Orthorhombic BaCa2Ga4 from first principles

BaCa2Ga4 was derived from SrCa2Ga4 (Immm) by replacing Sr by Ba.

The geometry is from PBEsol (VASP, 520 eV cutoff) under symmetry constraints. Values from the machine-learned potential SevenNet-0 and r2SCAN (GPAW) follow a separate relaxation.

Computing times, on virtual CPUs of a shared Intel Xeon server
Method | k-points | One run
PBEsol (VASP) | 9×9×9 | not given
r2SCAN (GPAW) | 9×9×9 | 31 min on 8 CPUs
SevenNet-0 | n/a | under 1 s on 1 CPU
One run is the wall time to compute the 7-atom cell from scratch, at fixed geometry with those k-points, plus any analysis of its bands, orbitals and charges, which differs between methods.

The density of states is a broadened average over interpolated bands, and can be 20% or more from the value at the Fermi level itself.

The crystal is orthorhombic, Immm (No. 71), with a = 4.271 Å, b = 4.718 Å, c = 18.638 Å. Its sites are Ca 4j (1/2, 0, 0.1870); Ga 4i (0, 0, 0.4298), 4j (0, 1/2, 0.1424); Ba 2a (0, 0, 0).

Property | PBEsol | SevenNet-0 | r2SCAN
Formation energy (eV/atom) | −0.451 | −0.480 | −0.501
Volume per atom (Å³) | 26.82 | 28.02 | 27.89
Bulk modulus (GPa) | n/a | 33 | n/a
Density of states at E_F (states/eV per atom) | 0.78 | n/a | 0.65

It has no band gap in PBEsol, and the states at the Fermi level are mainly Ga p. Local-orbital vdW-DF2 in the program SIESTA disagrees on the volume per atom, giving 30.25 Å³.

At 0 K, SevenNet-0 finds no imaginary vibration in a supercell of 56 atoms.